Relaxed structures: Au4Ag3In2

In Au4Ag3In2, a fraction x of the In atoms was replaced by Cd. Every composition used one cell of 9 atoms with 2 of these sites, and the atoms and the lattice relaxed.

Au4Ag3In2 (C2/m), relaxed in PBEsol (our DFT code):
{"group": "C2/m", "cell": {"a": 9.23, "b": 4.105, "c": 8.831, "beta": 107.93}, "sites": [["Ag", "2a", 0, 0, 0], ["Ag", "4i", 0.1647, 0.5, 0.5522], ["Au", "4i", 0.0001, 0, 0.6657], ["Au", "4i", 0.1665, 0.5, 0.89], ["In", "4i", 0.168, 0.5, 0.2242]]}

Au4Ag3In2 (C2/m), relaxed in OFR2 (VASP):
{"group": "C2/m", "cell": {"a": 9.192, "b": 4.138, "c": 8.828, "beta": 107.2}, "sites": [["Ag", "2a", 0, 0, 0], ["Ag", "4i", 0.165, 0.5, 0.5527], ["Au", "4i", 0.0011, 0, 0.3349], ["Au", "4i", 0.1661, 0.5, 0.8899], ["In", "4i", 0.1684, 0.5, 0.2237]]}

Au4Ag3In2 (C2/m), relaxed in HSE06 (our DFT code):
{"group": "C2/m", "cell": {"a": 9.02, "b": 4.274, "c": 8.866, "beta": 104.17}, "sites": [["Ag", "2a", 0, 0, 0], ["Ag", "4i", 0.1656, 0.5, 0.5543], ["Au", "4i", 0.0014, 0, 0.3356], ["Au", "4i", 0.1654, 0.5, 0.8898], ["In", "4i", 0.1686, 0.5, 0.2228]]}

Au4Ag3CdIn (Cm), relaxed in PBEsol (our DFT code) (doubtful: two programs disagree under PBEsol):
{"group": "Cm", "cell": {"a": 9.225, "b": 4.149, "c": 8.669, "beta": 108.3}, "sites": [["Ag", "2a", 0.0017, 0, 0.0029], ["Ag", "2a", 0.1636, 0.5, 0.5513], ["Ag", "2a", 0.3349, 0, 0.4452], ["Au", "2a", 0.0005, 0, 0.3332], ["Au", "2a", 0.1664, 0.5, 0.89], ["Au", "2a", 0.3342, 0, 0.1111], ["Au", "2a", 0.4983, 0.5, 0.6659], ["Cd", "2a", 0.1691, 0.5, 0.2243], ["In", "2a", 0.3313, 0, 0.7762]]}

Au4Ag3CdIn (Cm), relaxed in OFR2 (VASP):
{"group": "Cm", "cell": {"a": 9.088, "b": 4.19, "c": 8.682, "beta": 106.07}, "sites": [["Ag", "2a", 0.0013, 0, 0.003], ["Ag", "2a", 0.1642, 0.5, 0.5522], ["Ag", "2a", 0.3349, 0, 0.4443], ["Au", "2a", 0.002, 0, 0.3343], ["Au", "2a", 0.1657, 0.5, 0.8894], ["Au", "2a", 0.3345, 0, 0.1113], ["Au", "2a", 0.497, 0.5, 0.6649], ["Cd", "2a", 0.1693, 0.5, 0.2237], ["In", "2a", 0.331, 0, 0.7769]]}

Au4Ag3CdIn (Cm), relaxed in HSE06 (our DFT code):
{"group": "Cm", "cell": {"a": 9.13, "b": 4.255, "c": 8.765, "beta": 105.42}, "sites": [["Ag", "2a", 0.001, 0, 0.0027], ["Ag", "2a", 0.1646, 0.5, 0.5528], ["Ag", "2a", 0.3349, 0, 0.444], ["Au", "2a", 0.001, 0, 0.3338], ["Au", "2a", 0.166, 0.5, 0.889], ["Au", "2a", 0.3341, 0, 0.1115], ["Au", "2a", 0.4982, 0.5, 0.6655], ["Cd", "2a", 0.1685, 0.5, 0.2227], ["In", "2a", 0.3317, 0, 0.778]]}

Au4Ag3Cd2 (C2/m), relaxed in PBEsol (our DFT code):
{"group": "C2/m", "cell": {"a": 9.134, "b": 4.147, "c": 8.663, "beta": 108.18}, "sites": [["Ag", "2a", 0, 0, 0], ["Ag", "4i", 0.1644, 0.5, 0.5533], ["Au", "4i", 0.001, 0, 0.3333], ["Au", "4i", 0.1667, 0.5, 0.8891], ["Cd", "4i", 0.1681, 0.5, 0.2239]]}

Au4Ag3Cd2 (C2/m), relaxed in HSE06 (our DFT code):
{"group": "C2/m", "cell": {"a": 9.26, "b": 4.21, "c": 8.788, "beta": 108.09}, "sites": [["Ag", "2a", 0, 0, 0], ["Ag", "4i", 0.1641, 0.5, 0.5537], ["Au", "4i", 0.0009, 0, 0.333], ["Au", "4i", 0.1668, 0.5, 0.8887], ["Cd", "4i", 0.168, 0.5, 0.223]]}
